Relaxed structures from a DFT study of P on O's site in Sc2O3 (Ia-3)

They can include metastable forms and reference structures, such as a clean host or a free molecule. Learned potentials proposed many of the starting structures, and made any amorphous part.

A periodic cell (O47PSc32, net moment 1 μB), relaxed in HSE06:
80
Lattice="0 0 -9.8336 0 9.8336 0 9.8336 0 0" pbc="T T T"
Sc 7.323 2.084 -9.79
Sc 2.478 2.83 -9.793
Sc 9.827 4.981 -9.772
Sc 7.362 7.022 -9.83
Sc 9.82 9.797 -9.801
O 3.548 1.292 -8.908
O 6.287 3.617 -8.862
O 1.389 6.228 -8.888
O 8.443 8.523 -8.907
O 8.89 1.389 -8.551
O 3.988 8.42 -8.573
O 6.192 0.917 -8.465
O 0.92 3.535 -8.547
O 5.864 6.286 -8.538
O 1.296 8.86 -8.452
O 3.636 3.976 -8.438
O 8.536 5.865 -8.405
Sc 4.944 2.453 -7.739
Sc -0.001 7.356 -7.727
Sc 2.13 4.953 -7.393
Sc 2.838 9.807 -7.41
Sc 7.682 9.804 -7.402
Sc 7.039 4.894 -7.348
Sc 0.017 2.428 -7.022
Sc 4.919 7.357 -7.031
O 1.332 0.913 -6.423
O 4.07 1.327 -6.268
O 3.645 5.856 -6.298
O 8.825 8.365 -6.258
O 6.189 8.861 -6.308
O 5.878 3.506 -6.186
O 8.573 3.945 -6.249
O 0.95 6.322 -6.189
O 8.376 1.225 -5.954
O 1.482 3.68 -5.965
O 6.319 6.188 -5.863
O 3.528 8.525 -5.869
Sc 2.636 2.226 -5.101
Sc 9.816 9.694 -5.08
Sc 7.407 2.757 -4.895
Sc 0.056 4.875 -4.888
Sc 4.961 4.926 -4.9
Sc 2.478 7.019 -4.912
Sc 7.363 7.692 -4.91
Sc 4.919 9.801 -4.915
O 6.3 1.269 -3.967
O 3.596 3.652 -4.002
O 8.465 6.177 -3.98
O 1.393 8.575 -3.987
P 0.619 1.854 -3.805
O 3.592 0.957 -3.575
O 3.985 6.302 -3.616
O 5.858 8.429 -3.621
O 8.536 8.852 -3.564
O 8.884 3.531 -3.521
O 6.234 3.962 -3.517
O 1.307 5.864 -3.517
Sc 4.922 2.451 -2.818
Sc 9.83 7.379 -2.816
Sc 2.804 4.891 -2.455
Sc 7.054 9.831 -2.464
Sc 2.107 0.016 -2.443
Sc 7.721 4.933 -2.438
Sc 4.915 7.369 -2.108
Sc 9.767 2.546 -1.688
O 6.197 5.86 -1.389
O 3.613 8.9 -1.413
O 8.49 0.924 -1.289
O 5.837 1.381 -1.299
O 3.976 3.523 -1.295
O 1.302 4.062 -1.272
O 8.884 6.336 -1.28
O 0.942 8.453 -1.301
O 1.384 1.293 -0.873
O 3.53 6.203 -0.94
O 6.3 8.537 -0.944
O 8.352 3.71 -0.815
Sc 4.925 4.918 0
Sc 2.456 7.724 -0.019
Sc 4.908 9.828 -0.029

A periodic cell (O47PSc32, charge -1), relaxed in HSE06:
80
Lattice="0 0 -9.8336 0 9.8336 0 9.8336 0 0" pbc="T T T"
Sc 7.336 2.09 -9.799
Sc 2.452 2.823 -9.804
Sc 9.819 4.971 -9.783
Sc 7.358 7.028 -9.827
Sc 0 9.822 -9.825
O 3.55 1.289 -8.92
O 6.284 3.619 -8.865
O 1.382 6.226 -8.901
O 8.45 8.527 -8.92
O 8.89 1.392 -8.554
O 3.995 8.413 -8.578
O 6.196 0.92 -8.471
O 0.91 3.539 -8.545
O 5.859 6.28 -8.533
O 1.303 8.856 -8.469
O 3.627 3.97 -8.44
O 8.531 5.865 -8.408
Sc 4.942 2.45 -7.747
Sc 0.004 7.357 -7.734
Sc 2.117 4.947 -7.395
Sc 2.853 9.799 -7.423
Sc 7.693 9.809 -7.409
Sc 7.037 4.89 -7.343
Sc 0.021 2.422 -7.007
Sc 4.92 7.354 -7.03
O 1.339 0.905 -6.479
O 4.084 1.309 -6.281
O 3.647 5.848 -6.311
O 8.835 8.369 -6.271
O 6.198 8.856 -6.324
O 5.881 3.502 -6.191
O 8.576 3.946 -6.248
O 0.946 6.309 -6.196
O 8.371 1.227 -5.966
O 1.488 3.674 -5.972
O 6.319 6.185 -5.86
O 3.534 8.514 -5.871
Sc 2.631 2.191 -5.098
Sc 0.018 9.711 -5.076
Sc 7.436 2.771 -4.866
Sc 4.952 4.91 -4.904
Sc 2.471 6.996 -4.92
Sc 7.381 7.701 -4.922
Sc 4.938 9.799 -4.919
Sc 0.053 4.825 -4.848
O 6.332 1.272 -3.968
O 3.585 3.638 -4.008
O 8.473 6.217 -3.992
O 1.398 8.507 -4.004
P 0.721 1.733 -3.791
O 3.679 0.924 -3.57
O 3.982 6.293 -3.62
O 5.869 8.42 -3.627
O 8.543 8.862 -3.569
O 8.766 3.654 -3.497
O 6.186 3.976 -3.511
O 1.307 5.837 -3.517
Sc 4.923 2.442 -2.822
Sc 0.002 7.381 -2.83
Sc 2.097 0.029 -2.503
Sc 2.803 4.873 -2.463
Sc 7.065 9.832 -2.473
Sc 7.694 4.971 -2.45
Sc 4.903 7.375 -2.111
Sc 9.742 2.572 -1.794
O 6.167 5.878 -1.369
O 3.627 8.89 -1.407
O 8.488 0.94 -1.306
O 5.843 1.385 -1.3
O 3.967 3.514 -1.296
O 1.288 4.063 -1.285
O 8.873 6.348 -1.28
O 0.944 8.461 -1.316
O 6.309 8.543 -0.951
O 1.367 1.311 -0.862
O 3.513 6.195 -0.945
O 8.345 3.718 -0.816
Sc 4.907 4.917 0.001
Sc 2.451 7.731 -0.036
Sc 4.91 9.829 -0.041

A periodic cell (O47PSc32, charge +5), relaxed in DD-RSH-CAM:
80
Lattice="0 0 -9.8336 0 9.8336 0 9.8336 0 0" pbc="T T T"
Sc 4.918 0.03 -9.786
Sc 7.308 2.176 -9.792
Sc 0.027 4.947 -9.777
Sc 2.666 7.622 -9.665
Sc 0.074 0.097 -9.588
O 3.52 1.296 -8.912
O 6.338 3.639 -8.903
O 1.413 6.228 -8.89
O 8.5 8.602 -8.885
O 8.87 1.447 -8.573
O 0.975 3.532 -8.551
O 5.895 6.31 -8.554
O 6.212 0.967 -8.467
O 3.659 3.987 -8.469
O 8.561 5.892 -8.459
O 4.038 8.458 -8.509
O 1.359 8.889 -8.501
Sc 4.951 2.51 -7.753
Sc 0.01 7.332 -7.74
Sc 2.871 0.01 -7.387
Sc 7.677 0.011 -7.387
Sc 2.155 4.93 -7.391
Sc 7.056 4.926 -7.387
Sc 0.014 2.517 -7.032
Sc 4.949 7.346 -7.032
O 4.055 1.39 -6.279
O 8.561 3.958 -6.31
O 3.659 5.868 -6.31
O 6.215 8.885 -6.306
O 1.369 0.979 -6.241
O 5.892 3.543 -6.225
O 0.972 6.317 -6.227
O 8.872 8.401 -6.205
O 8.513 1.245 -5.867
O 1.42 3.636 -5.892
O 6.338 6.216 -5.878
O 3.531 8.554 -5.876
Sc 0.084 9.718 -5.2
Sc 2.698 2.253 -5.135
Sc 0.033 4.906 -4.992
Sc 2.51 7.015 -4.951
Sc 7.308 7.672 -4.979
Sc 4.915 9.817 -4.99
Sc 7.39 2.785 -4.941
Sc 4.969 4.938 -4.936
O 6.216 1.296 -3.995
O 3.598 3.664 -4.011
O 8.473 6.242 -3.983
O 1.359 8.564 -3.953
O 5.84 8.446 -3.65
O 3.471 1.037 -3.617
O 9.003 3.497 -3.65
O 6.275 3.969 -3.552
O 1.34 5.812 -3.575
O 4.002 6.309 -3.627
O 8.529 9.014 -3.401
Sc 0.043 7.127 -2.873
Sc 4.927 2.542 -2.833
Sc 6.707 0.007 -2.469
P 9.491 0.077 -2.55
Sc 2.877 4.935 -2.473
Sc 7.717 4.923 -2.465
Sc 2.285 9.828 -2.463
Sc 4.933 7.312 -2.107
Sc 0.057 2.735 -2.037
O 8.54 0.845 -1.573
O 0.363 8.869 -1.604
O 1.337 4.074 -1.362
O 6.265 5.874 -1.395
O 5.84 1.405 -1.29
O 4.003 3.557 -1.318
O 8.962 6.289 -1.301
O 3.512 8.829 -1.338
O 1.373 1.351 -1.084
O 8.48 3.595 -0.952
O 3.589 6.204 -0.931
O 6.23 8.553 -0.945
Sc 2.515 2.848 -0.004
Sc 4.964 4.924 -0.005
Sc 7.392 7.06 -0.003

A periodic cell (O47PSc32, charge +4, net moment 1 μB), relaxed in DD-RSH-CAM:
80
Lattice="0 0 -9.8336 0 9.8336 0 9.8336 0 0" pbc="T T T"
Sc 4.93 0.029 -9.824
Sc 9.804 0.033 -9.786
Sc 7.339 2.132 -9.763
Sc 9.818 4.923 -9.82
Sc 4.901 4.95 -9.813
Sc 7.332 7.036 -9.83
Sc 2.472 7.706 -9.773
O 3.543 1.354 -8.964
O 6.287 3.659 -8.87
O 1.354 6.223 -8.874
O 8.42 8.556 -8.904
O 0.939 3.547 -8.521
O 8.496 5.832 -8.461
O 5.832 6.332 -8.512
O 3.974 8.495 -8.534
O 6.201 0.96 -8.434
O 8.862 1.379 -8.387
O 3.597 4.012 -8.439
O 1.249 8.925 -8.199
Sc 4.943 2.536 -7.755
Sc 9.739 7.293 -7.823
Sc 2.938 0.115 -7.498
Sc 7.006 4.934 -7.362
Sc 2.136 4.981 -7.386
Sc 7.675 9.78 -7.413
Sc 0.049 2.555 -7.022
Sc 4.891 7.38 -7.04
O 1.399 1.061 -6.301
O 4.057 1.426 -6.254
O 8.525 3.951 -6.256
O 3.642 5.887 -6.264
O 8.864 8.441 -6.266
O 6.13 8.918 -6.28
O 5.847 3.58 -6.185
O 0.955 6.544 -6.15
O 1.389 3.74 -5.851
O 3.276 8.618 -5.852
O 6.312 6.255 -5.849
Sc 0.92 9.009 -5.767
O 8.454 1.225 -5.508
Sc 2.658 2.266 -5.1
Sc 4.862 0.019 -4.886
Sc 4.955 4.965 -4.886
Sc 9.809 4.995 -4.901
Sc 7.312 7.757 -4.947
Sc 7.28 2.924 -4.841
Sc 2.57 6.913 -4.813
P 9.196 0.65 -4.239
O 3.556 3.687 -3.977
O 6.175 1.353 -3.948
O 8.471 6.364 -3.92
O 1.428 8.49 -3.88
O 8.469 9.22 -3.653
O 3.392 1.036 -3.596
O 8.915 3.619 -3.59
O 4.021 6.296 -3.561
O 5.847 8.502 -3.6
O 6.214 4.023 -3.493
O 1.296 5.853 -3.492
Sc 4.856 2.522 -2.783
Sc 0.078 7.314 -2.729
Sc 6.885 0.091 -2.364
Sc 2.806 4.927 -2.401
Sc 7.712 4.999 -2.422
Sc 2.174 9.746 -2.354
Sc 4.93 7.382 -2.072
Sc 9.682 2.561 -2.002
O 1.25 3.993 -1.365
O 6.204 5.893 -1.353
O 3.629 8.901 -1.36
O 8.476 0.953 -1.277
O 5.807 1.434 -1.267
O 3.941 3.577 -1.278
O 8.891 6.322 -1.264
O 0.946 8.457 -1.186
O 1.324 1.321 -1.102
O 8.411 3.647 -0.907
O 3.515 6.245 -0.904
O 6.281 8.573 -0.926
Sc 2.441 2.848 -0.026

A periodic cell (O47PSc32, charge +3), relaxed in DD-RSH-CAM:
80
Lattice="0 0 -9.8336 0 9.8336 0 9.8336 0 0" pbc="T T T"
Sc 9.82 0.02 -9.78
Sc 4.903 4.947 -9.82
Sc 9.824 4.937 -9.815
Sc 7.341 7.042 -9.828
Sc 2.469 7.716 -9.804
Sc 7.336 2.121 -9.748
O 3.522 1.325 -8.943
O 6.281 3.65 -8.863
O 1.378 6.217 -8.891
O 8.429 8.549 -8.904
O 3.978 8.47 -8.554
O 0.932 3.539 -8.525
O 3.6 3.995 -8.451
O 5.849 6.318 -8.52
O 6.19 0.947 -8.442
O 8.854 1.371 -8.36
O 8.52 5.843 -8.447
O 1.269 8.917 -8.334
Sc 9.801 7.311 -7.796
Sc 4.927 2.516 -7.746
Sc 2.896 0.039 -7.461
Sc 7.016 4.922 -7.359
Sc 2.127 4.961 -7.386
Sc 7.665 9.759 -7.434
Sc 0.047 2.541 -7.01
Sc 4.899 7.378 -7.039
O 1.412 1.046 -6.322
O 4.04 1.411 -6.252
O 3.643 5.869 -6.29
O 8.819 8.379 -6.293
O 6.156 8.915 -6.29
O 5.858 3.56 -6.18
O 8.526 3.923 -6.249
O 0.952 6.413 -6.189
O 3.437 8.575 -5.868
O 1.393 3.702 -5.848
O 6.311 6.244 -5.849
O 8.61 1.163 -5.507
Sc 0.529 9.329 -5.471
Sc 2.647 2.244 -5.088
Sc 4.866 0.002 -4.908
Sc 4.948 4.958 -4.898
Sc 9.826 4.993 -4.909
Sc 2.539 6.966 -4.889
Sc 7.31 7.748 -4.946
Sc 7.316 2.887 -4.808
O 6.137 1.346 -3.986
O 3.555 3.684 -3.984
P 9.046 0.879 -3.947
O 8.466 6.367 -3.928
O 1.451 8.505 -3.915
O 8.59 9.164 -3.657
O 3.401 1.032 -3.592
O 8.943 3.687 -3.574
O 4.006 6.318 -3.599
O 5.884 8.507 -3.603
O 6.226 4.01 -3.497
O 1.299 5.882 -3.509
Sc 4.852 2.516 -2.796
Sc 0.067 7.337 -2.749
Sc 6.927 0.119 -2.395
Sc 2.801 4.945 -2.424
Sc 7.719 5.011 -2.431
Sc 2.15 9.769 -2.379
Sc 4.932 7.392 -2.093
Sc 9.66 2.568 -1.981
O 1.251 4.005 -1.365
O 6.204 5.898 -1.363
O 3.622 8.911 -1.385
O 5.816 1.435 -1.285
O 3.939 3.576 -1.29
O 8.896 6.33 -1.27
O 8.476 0.934 -1.196
O 0.941 8.464 -1.231
O 1.322 1.332 -1.096
O 8.397 3.655 -0.893
O 3.527 6.245 -0.929
O 6.287 8.579 -0.937
Sc 4.916 0.025 -0.004
Sc 2.443 2.839 -0.026

A periodic cell (O47PSc32, charge +2, net moment 1 μB), relaxed in DD-RSH-CAM:
80
Lattice="0 0 -9.8336 0 9.8336 0 9.8336 0 0" pbc="T T T"
Sc 7.325 2.086 -9.814
Sc 2.526 2.836 -9.788
Sc 4.922 4.924 -9.826
Sc 0.013 5 -9.766
Sc 7.362 7.035 -9.82
Sc 2.474 7.707 -9.818
Sc 9.823 9.777 -9.803
O 3.55 1.296 -8.894
O 6.297 3.617 -8.881
O 1.4 6.224 -8.862
O 8.458 8.519 -8.912
O 8.906 1.386 -8.586
O 3.977 8.44 -8.553
O 6.199 0.929 -8.483
O 0.941 3.532 -8.528
O 5.866 6.289 -8.539
O 3.637 3.981 -8.437
O 8.544 5.866 -8.414
O 1.293 8.882 -8.432
Sc 4.943 2.455 -7.762
Sc 9.832 7.37 -7.742
Sc 2.138 4.936 -7.379
Sc 7.031 4.913 -7.372
Sc 2.825 9.813 -7.394
Sc 7.652 9.786 -7.432
Sc 9.825 2.429 -7.038
Sc 4.909 7.361 -7.035
O 1.331 0.934 -6.284
O 4.054 1.36 -6.255
O 3.628 5.864 -6.274
O 8.815 8.357 -6.258
O 6.179 8.857 -6.297
O 5.847 3.524 -6.216
O 8.547 3.94 -6.237
O 0.956 6.338 -6.202
O 8.326 1.212 -6.013
O 1.419 3.66 -5.879
O 6.308 6.192 -5.868
O 3.522 8.535 -5.866
Sc 2.687 2.219 -5.079
Sc 9.752 9.674 -5.103
Sc 7.282 2.726 -5.012
Sc 0.04 5.02 -4.991
Sc 4.956 4.949 -4.901
Sc 2.491 7.048 -4.9
Sc 7.33 7.685 -4.91
Sc 4.909 9.787 -4.917
O 6.256 1.266 -3.981
O 3.619 3.654 -3.992
O 8.453 6.132 -3.951
O 1.363 8.65 -3.962
P 0.293 2.09 -3.948
O 3.504 0.988 -3.583
O 9.07 3.28 -3.613
O 3.981 6.308 -3.609
O 5.85 8.438 -3.617
O 8.528 8.851 -3.58
O 6.316 3.932 -3.544
O 1.296 5.889 -3.54
Sc 4.929 2.46 -2.805
Sc 9.831 7.388 -2.793
Sc 2.814 4.921 -2.451
Sc 7.038 9.827 -2.465
Sc 7.687 4.964 -2.389
Sc 2.171 9.783 -2.379
Sc 4.924 7.37 -2.1
Sc 0.012 2.527 -1.603
O 6.213 5.858 -1.389
O 3.63 8.886 -1.396
O 8.532 0.935 -1.338
O 5.849 1.369 -1.311
O 3.988 3.543 -1.299
O 1.319 4.048 -1.274
O 8.88 6.331 -1.274
O 0.968 8.431 -1.283
O 1.425 1.271 -0.91
O 8.398 3.695 -0.869
O 3.544 6.211 -0.938
O 6.301 8.536 -0.947
Sc 4.92 9.826 -0.01

A periodic cell (O47PSc32, charge +1), relaxed in DD-RSH-CAM:
80
Lattice="0 0 -9.8336 0 9.8336 0 9.8336 0 0" pbc="T T T"
Sc 7.318 2.076 -9.796
Sc 2.507 2.832 -9.792
Sc 0.009 4.979 -9.775
Sc 7.364 7.026 -9.822
Sc 2.462 7.713 -9.832
Sc 9.816 9.771 -9.784
O 3.553 1.296 -8.895
O 6.294 3.613 -8.868
O 1.384 6.23 -8.884
O 8.447 8.511 -8.893
O 8.896 1.38 -8.555
O 0.931 3.529 -8.557
O 3.978 8.431 -8.559
O 6.195 0.92 -8.469
O 3.645 3.98 -8.453
O 5.87 6.282 -8.54
O 8.543 5.861 -8.414
O 1.295 8.861 -8.438
Sc 4.939 2.451 -7.744
Sc 9.831 7.362 -7.722
Sc 7.043 4.901 -7.362
Sc 2.16 4.964 -7.411
Sc 2.825 9.817 -7.392
Sc 7.666 9.792 -7.406
Sc 0.022 2.427 -7.031
Sc 4.921 7.366 -7.035
O 1.328 0.919 -6.353
O 4.049 1.352 -6.255
O 3.648 5.875 -6.284
O 6.184 8.861 -6.288
O 5.874 3.516 -6.202
O 8.571 3.938 -6.239
O 0.962 6.335 -6.193
O 8.823 8.373 -6.241
O 8.349 1.219 -5.978
O 1.497 3.706 -5.995
O 6.32 6.191 -5.869
O 3.528 8.533 -5.868
Sc 2.624 2.269 -5.095
Sc 9.763 9.714 -5.06
Sc 7.341 2.73 -4.968
Sc 0.082 4.942 -4.961
Sc 4.967 4.943 -4.902
Sc 2.489 7.046 -4.905
Sc 7.346 7.683 -4.905
Sc 4.894 9.802 -4.912
O 6.263 1.266 -3.973
O 3.626 3.661 -3.999
O 8.474 6.12 -3.963
O 1.37 8.637 -3.965
P 0.405 2.079 -3.882
O 3.505 0.989 -3.579
O 9.066 3.311 -3.605
O 3.986 6.304 -3.612
O 5.846 8.437 -3.614
O 8.517 8.824 -3.56
O 6.311 3.934 -3.537
O 1.312 5.881 -3.536
Sc 4.919 2.45 -2.816
Sc 9.831 7.376 -2.803
Sc 2.808 4.901 -2.453
Sc 7.038 9.822 -2.458
Sc 7.71 4.938 -2.401
Sc 2.131 9.817 -2.389
Sc 4.917 7.367 -2.103
Sc 9.813 2.486 -1.618
O 6.219 5.853 -1.396
O 3.612 8.894 -1.402
O 8.494 0.906 -1.281
O 5.836 1.366 -1.306
O 3.985 3.536 -1.305
O 1.313 4.042 -1.275
O 8.881 6.324 -1.28
O 0.952 8.436 -1.289
O 1.407 1.263 -0.866
O 8.374 3.688 -0.859
O 3.544 6.206 -0.938
O 6.291 8.527 -0.942
Sc 4.931 4.915 -0.002
Sc 4.91 9.825 -0.012

A periodic cell (O47PSc32, net moment 1 μB), relaxed in DD-RSH-CAM:
80
Lattice="0 0 -9.8336 0 9.8336 0 9.8336 0 0" pbc="T T T"
Sc 7.321 2.084 -9.791
Sc 2.481 2.83 -9.792
Sc 9.831 4.983 -9.771
Sc 7.361 7.026 -9.829
Sc 9.82 9.798 -9.8
O 3.556 1.294 -8.907
O 6.282 3.614 -8.862
O 1.381 6.229 -8.882
O 8.45 8.521 -8.903
O 3.984 8.427 -8.569
O 6.195 0.922 -8.47
O 8.886 1.382 -8.549
O 0.922 3.54 -8.544
O 5.866 6.28 -8.536
O 1.298 8.856 -8.458
O 3.633 3.975 -8.444
O 8.536 5.869 -8.412
Sc 4.943 2.454 -7.74
Sc -0.001 7.357 -7.724
Sc 2.131 4.952 -7.392
Sc 2.838 9.807 -7.412
Sc 7.68 9.805 -7.404
Sc 7.039 4.895 -7.35
Sc 0.02 2.425 -7.024
Sc 4.919 7.359 -7.033
O 1.334 0.912 -6.429
O 4.065 1.329 -6.27
O 3.644 5.861 -6.294
O 8.829 8.375 -6.255
O 6.193 8.859 -6.303
O 5.882 3.512 -6.193
O 8.572 3.941 -6.249
O 0.952 6.316 -6.191
O 8.379 1.222 -5.961
O 1.482 3.679 -5.972
O 6.312 6.19 -5.865
O 3.535 8.522 -5.872
Sc 2.641 2.23 -5.106
Sc 9.813 9.698 -5.077
Sc 7.411 2.76 -4.894
Sc 0.051 4.876 -4.888
Sc 4.961 4.924 -4.901
Sc 2.479 7.02 -4.913
Sc 7.36 7.69 -4.91
Sc 4.919 9.803 -4.916
O 6.297 1.274 -3.967
O 3.607 3.648 -4.005
O 8.469 6.184 -3.975
O 1.385 8.569 -3.983
P 0.616 1.852 -3.798
O 3.593 0.956 -3.579
O 3.982 6.295 -3.615
O 5.858 8.435 -3.62
O 8.531 8.843 -3.571
O 8.874 3.55 -3.522
O 6.235 3.961 -3.522
O 1.31 5.864 -3.525
Sc 4.922 2.451 -2.817
Sc 9.83 7.377 -2.815
Sc 2.801 4.888 -2.456
Sc 7.054 9.833 -2.466
Sc 2.115 0.007 -2.435
Sc 7.718 4.935 -2.439
Sc 4.914 7.368 -2.109
Sc 9.769 2.544 -1.687
O 6.199 5.864 -1.38
O 3.61 8.896 -1.403
O 8.486 0.93 -1.28
O 5.838 1.374 -1.301
O 3.972 3.529 -1.299
O 1.3 4.056 -1.263
O 8.88 6.33 -1.281
O 0.948 8.455 -1.302
O 1.379 1.293 -0.862
O 3.533 6.205 -0.943
O 6.295 8.535 -0.949
O 8.364 3.704 -0.818
Sc 4.921 4.919 -0.001
Sc 2.457 7.719 -0.013
Sc 4.91 9.826 -0.027

A periodic cell (O47PSc32, charge -1), relaxed in DD-RSH-CAM:
80
Lattice="0 0 -9.8336 0 9.8336 0 9.8336 0 0" pbc="T T T"
Sc 7.336 2.093 -9.798
Sc 2.451 2.82 -9.805
Sc 9.818 4.971 -9.782
Sc 7.358 7.032 -9.826
Sc 0 9.822 -9.824
O 3.556 1.291 -8.917
O 6.278 3.617 -8.862
O 1.376 6.228 -8.899
O 8.456 8.525 -8.916
O 8.886 1.386 -8.551
O 3.992 8.418 -8.575
O 6.198 0.923 -8.476
O 0.912 3.544 -8.543
O 5.863 6.276 -8.53
O 1.305 8.852 -8.474
O 3.625 3.967 -8.446
O 8.529 5.869 -8.413
Sc 4.943 2.45 -7.744
Sc 0.004 7.356 -7.731
Sc 2.119 4.947 -7.397
Sc 2.849 9.799 -7.424
Sc 7.69 9.809 -7.41
Sc 7.04 4.89 -7.344
Sc 0.022 2.421 -7.01
Sc 4.92 7.354 -7.032
O 1.34 0.907 -6.477
O 4.078 1.307 -6.282
O 3.645 5.851 -6.307
O 8.832 8.374 -6.272
O 6.201 8.852 -6.319
O 5.884 3.508 -6.193
O 8.573 3.942 -6.245
O 0.949 6.303 -6.2
O 8.374 1.227 -5.971
O 1.487 3.673 -5.979
O 6.313 6.187 -5.864
O 3.54 8.513 -5.875
Sc 2.631 2.195 -5.098
Sc 0.015 9.71 -5.075
Sc 7.438 2.769 -4.864
Sc 4.952 4.911 -4.905
Sc 2.471 6.998 -4.923
Sc 7.38 7.696 -4.923
Sc 4.94 9.801 -4.921
Sc 0.051 4.825 -4.849
O 6.328 1.275 -3.964
O 3.593 3.635 -4.007
O 8.477 6.22 -3.988
O 1.393 8.502 -4.002
P 0.723 1.732 -3.789
O 3.681 0.926 -3.575
O 3.979 6.288 -3.618
O 5.872 8.425 -3.626
O 8.539 8.854 -3.575
O 8.761 3.664 -3.492
O 6.188 3.974 -3.517
O 1.31 5.839 -3.523
Sc 4.924 2.443 -2.819
Sc 0.002 7.379 -2.828
Sc 2.103 0.026 -2.501
Sc 7.068 -0.001 -2.473
Sc 2.799 4.872 -2.464
Sc 7.69 4.973 -2.448
Sc 4.904 7.375 -2.114
Sc 9.742 2.573 -1.793
O 6.17 5.884 -1.363
O 3.625 8.886 -1.402
O 8.485 0.944 -1.298
O 5.846 1.379 -1.301
O 3.964 3.52 -1.298
O 1.289 4.061 -1.278
O 8.87 6.344 -1.282
O 0.948 8.464 -1.318
O 6.305 8.541 -0.954
O 1.362 1.312 -0.86
O 3.518 6.197 -0.95
O 8.349 3.716 -0.817
Sc 4.907 4.918 0.001
Sc 2.452 7.727 -0.035
Sc 4.91 9.828 -0.04
